Relaxed structures: Pd3Cu13

One point defect at a time was put into Pd3Cu13: Pd-on-Cu antisite (site 3 of 7); Pd-on-Cu antisite (site 5 of 7); Pd-on-Cu antisite (site 6 of 7). The perfect cell has 32 atoms. Its lattice was held, and the atoms relaxed.

Pd3Cu13 (Amm2), relaxed in r2SCAN+D3(BJ):
{"group": "Amm2", "cell": {"a": 7.271, "b": 7.14, "c": 7.335}, "sites": [["Cu", "2a", 0, 0, 0.4868], ["Cu", "2b", 0.5, 0, 0.4837], ["Cu", "2b", 0.5, 0, 0.997], ["Cu", "4c", 0.2526, 0, 0.2459], ["Cu", "4d", 0, 0.2484, 0.2455], ["Cu", "4e", 0.5, 0.2415, 0.2405], ["Cu", "8f", 0.2545, 0.2492, 0.4904], ["Pd", "2a", 0, 0, 0.0015], ["Pd", "4c", 0.2569, 0, 0.7369]]}

A neutral Pd-on-Cu antisite (site 3 of 7) in Pd3Cu13 (Amm2), 32-atom cell, relaxed in r2SCAN:
32
Lattice="0 -7.1964 0 7.325 0 0 0 0 7.3872" pbc="T T T"
Pd 0 0 0.027
Cu 3.662 -5.424 1.731
Cu 3.662 -1.772 1.731
Cu 0 -5.405 1.817
Pd 1.871 -3.598 1.752
Pd 5.454 -3.598 1.752
Cu 0 -1.791 1.817
Cu 1.829 0 1.784
Cu 5.496 0 1.784
Pd 3.662 0 3.55
Cu 1.836 -5.39 3.633
Cu 5.489 -5.39 3.633
Cu 1.836 -1.807 3.633
Cu 5.489 -1.807 3.633
Cu 0 0 3.591
Pd 0 -3.598 3.711
Cu 3.662 -3.598 3.673
Cu 0 -5.374 5.517
Cu 3.662 -5.346 5.482
Cu 1.857 -3.598 5.511
Cu 5.468 -3.598 5.511
Cu 3.662 -1.85 5.482
Cu 0 -1.822 5.517
Pd 1.837 0 5.48
Pd 5.488 0 5.48
Cu 1.858 -5.383 7.315
Cu 5.467 -5.383 7.315
Cu 0 -3.598 7.294
Cu 3.662 -3.598 7.263
Cu 1.858 -1.813 7.315
Cu 5.467 -1.813 7.315
Cu 3.662 0 7.358

A neutral Pd-on-Cu antisite (site 3 of 7) in Pd3Cu13 (Amm2), 32-atom cell, relaxed in PBEsol:
32
Lattice="0 -7.1705 0 7.287 0 0 0 0 7.3493" pbc="T T T"
Pd 0 0 0.02
Cu 3.643 -5.403 1.727
Pd 1.859 -3.585 1.745
Pd 5.427 -3.585 1.745
Cu 3.643 -1.767 1.727
Cu 0 -5.386 1.804
Cu 0 -1.785 1.804
Cu 1.82 0 1.775
Cu 5.467 0 1.775
Pd 3.643 0 3.537
Cu 1.827 -5.371 3.614
Cu 5.46 -5.371 3.614
Cu 1.827 -1.8 3.614
Cu 5.46 -1.8 3.614
Cu 0 0 3.576
Pd 0 -3.585 3.686
Cu 3.643 -3.585 3.652
Cu 0 -5.355 5.485
Cu 3.643 -5.33 5.455
Cu 1.845 -3.585 5.481
Cu 5.441 -3.585 5.481
Cu 0 -1.815 5.485
Cu 3.643 -1.841 5.455
Pd 1.828 0 5.453
Pd 5.459 0 5.453
Cu 3.643 -3.585 7.229
Cu 1.847 -5.364 7.279
Cu 5.44 -5.364 7.279
Cu 0 -3.585 7.259
Cu 1.847 -1.806 7.279
Cu 5.44 -1.806 7.279
Cu 3.643 0 7.319

A neutral Pd-on-Cu antisite (site 5 of 7) in Pd3Cu13 (Amm2), 32-atom cell, relaxed in r2SCAN:
32
Lattice="0 -7.1964 0 7.325 0 0 0 0 7.3872" pbc="T T T"
Pd 0 -0.034 0.025
Pd 1.896 -3.601 1.748
Pd 5.429 -3.601 1.748
Cu 1.849 -7.194 1.817
Cu 5.476 -7.194 1.817
Cu 3.662 -5.462 1.781
Cu 0 -5.409 1.812
Cu 0 -1.782 1.809
Cu 3.662 -1.738 1.777
Cu 3.662 -7.191 3.566
Cu 1.862 -5.406 3.621
Cu 5.463 -5.406 3.621
Cu 1.881 -1.789 3.61
Cu 5.444 -1.789 3.61
Cu 0 -0.025 3.596
Cu 3.662 -3.607 3.669
Pd 0 -3.533 3.652
Pd 0 -5.36 5.51
Cu 3.662 -5.335 5.469
Cu 1.865 -3.568 5.501
Cu 5.46 -3.568 5.501
Cu 3.662 -1.881 5.47
Cu 0 -1.809 5.508
Pd 1.919 -0.04 5.451
Pd 5.406 -0.04 5.451
Cu 1.878 -5.403 7.327
Cu 5.447 -5.403 7.327
Cu 0 -3.551 7.329
Cu 3.662 -3.605 7.264
Cu 1.875 -1.808 7.325
Cu 5.45 -1.808 7.325
Cu 3.662 -0.003 7.376

A neutral Pd-on-Cu antisite (site 5 of 7) in Pd3Cu13 (Amm2), 32-atom cell, relaxed in PBEsol:
32
Lattice="0 -7.1705 0 7.287 0 0 0 0 7.3493" pbc="T T T"
Pd 0 -0.031 0.018
Pd 1.884 -3.587 1.742
Pd 5.403 -3.587 1.742
Cu 1.838 -7.169 1.806
Cu 5.449 -7.169 1.806
Cu 0 -5.389 1.8
Cu 3.643 -5.438 1.772
Cu 0 -1.777 1.797
Cu 3.643 -1.735 1.769
Cu 3.643 -7.166 3.551
Cu 1.851 -5.386 3.603
Cu 5.436 -5.386 3.603
Cu 3.643 -3.593 3.649
Pd 0 -3.526 3.631
Cu 1.868 -1.783 3.594
Cu 5.419 -1.783 3.594
Cu 0 -0.024 3.58
Cu 3.643 -5.319 5.442
Cu 3.643 -1.869 5.443
Pd 1.905 -0.037 5.425
Pd 5.382 -0.037 5.425
Pd 0 -5.344 5.478
Cu 1.853 -3.556 5.471
Cu 5.434 -3.556 5.471
Cu 0 -1.802 5.476
Cu 3.643 -3.591 7.23
Cu 1.865 -5.383 7.29
Cu 5.421 -5.383 7.29
Cu 0 -3.542 7.291
Cu 1.863 -1.801 7.288
Cu 5.424 -1.801 7.288
Cu 3.643 -0.003 7.336

A neutral Pd-on-Cu antisite (site 6 of 7) in Pd3Cu13 (Amm2), 32-atom cell, relaxed in r2SCAN:
32
Lattice="0 -7.1964 0 7.325 0 0 0 0 7.3872" pbc="T T T"
Pd 0 -0.005 0.026
Cu 3.662 -5.46 1.776
Cu 0 -5.411 1.813
Pd 1.874 -3.602 1.75
Pd 5.451 -3.602 1.75
Cu 0 -1.795 1.813
Cu 3.662 -1.736 1.775
Cu 1.858 -0.001 1.814
Cu 5.467 -0.001 1.814
Cu 1.84 -5.417 3.61
Cu 5.485 -5.417 3.61
Cu 3.662 -3.557 3.632
Cu 1.858 -1.797 3.607
Cu 5.467 -1.797 3.607
Cu 0 -0.009 3.578
Cu 3.662 -0.017 3.579
Pd 0 -3.601 3.702
Pd 1.832 -0.048 5.436
Pd 5.493 -0.048 5.436
Cu 0 -5.383 5.511
Pd 3.662 -5.309 5.466
Cu 1.817 -3.552 5.521
Cu 5.508 -3.552 5.521
Cu 3.662 -1.857 5.469
Cu 0 -1.829 5.517
Cu 1.843 -5.398 7.327
Cu 5.482 -5.398 7.327
Cu 0 -3.599 7.301
Cu 3.662 -3.552 7.302
Cu 1.86 -1.798 7.332
Cu 5.465 -1.798 7.332
Cu 3.662 -0.011 7.354

A neutral Pd-on-Cu antisite (site 6 of 7) in Pd3Cu13 (Amm2), 32-atom cell, relaxed in PBEsol:
32
Lattice="0 -7.1705 0 7.287 0 0 0 0 7.3493" pbc="T T T"
Pd 0 -0.005 0.019
Pd 1.863 -3.588 1.744
Pd 5.424 -3.588 1.744
Cu 0 -5.391 1.801
Cu 3.643 -5.436 1.768
Cu 0 -1.788 1.801
Cu 3.643 -1.733 1.767
Cu 1.847 -0.001 1.803
Cu 5.44 -0.001 1.803
Cu 1.83 -5.396 3.594
Cu 5.457 -5.396 3.594
Cu 3.643 -3.548 3.615
Cu 1.847 -1.79 3.591
Cu 5.44 -1.79 3.591
Cu 0 -0.009 3.564
Cu 3.643 -0.016 3.564
Pd 0 -3.587 3.677
Pd 3.643 -5.297 5.44
Cu 3.643 -1.847 5.442
Pd 1.823 -0.045 5.411
Pd 5.464 -0.045 5.411
Cu 0 -5.364 5.479
Cu 1.809 -3.542 5.49
Cu 5.478 -3.542 5.49
Cu 0 -1.821 5.485
Cu 1.833 -5.378 7.289
Cu 5.454 -5.378 7.289
Cu 0 -3.586 7.265
Cu 3.643 -3.543 7.265
Cu 1.848 -1.792 7.294
Cu 5.439 -1.792 7.294
Cu 3.643 -0.01 7.315

A neutral Pd-on-Cu antisite (site 6 of 7) in Pd3Cu13 (Amm2), 32-atom cell, relaxed in r2SCAN+D3(BJ):
32
Lattice="0 -7.1397 0 7.271 0 0 0 0 7.3348" pbc="T T T"
Pd 0 -0.005 0.024
Pd 1.86 -3.574 1.738
Pd 5.41 -3.574 1.738
Cu 0 -5.37 1.8
Cu 3.635 -5.418 1.764
Cu 0 -1.779 1.8
Cu 3.635 -1.721 1.762
Cu 1.844 -0.001 1.802
Cu 5.427 -0.001 1.802
Cu 1.827 -5.375 3.584
Cu 5.444 -5.375 3.584
Cu 3.635 -3.529 3.607
Cu 1.845 -1.782 3.582
Cu 5.426 -1.782 3.582
Cu 0 -0.009 3.552
Cu 3.635 -0.017 3.553
Pd 0 -3.572 3.675
Pd 3.635 -5.268 5.428
Cu 3.635 -1.843 5.43
Pd 1.819 -0.047 5.398
Pd 5.452 -0.047 5.398
Cu 0 -5.339 5.471
Cu 1.804 -3.524 5.482
Cu 5.467 -3.524 5.482
Cu 0 -1.815 5.477
Cu 0 -3.571 7.249
Cu 1.83 -5.354 7.275
Cu 5.441 -5.354 7.275
Cu 3.635 -3.524 7.25
Cu 1.847 -1.784 7.281
Cu 5.424 -1.784 7.281
Cu 3.635 -0.011 7.303
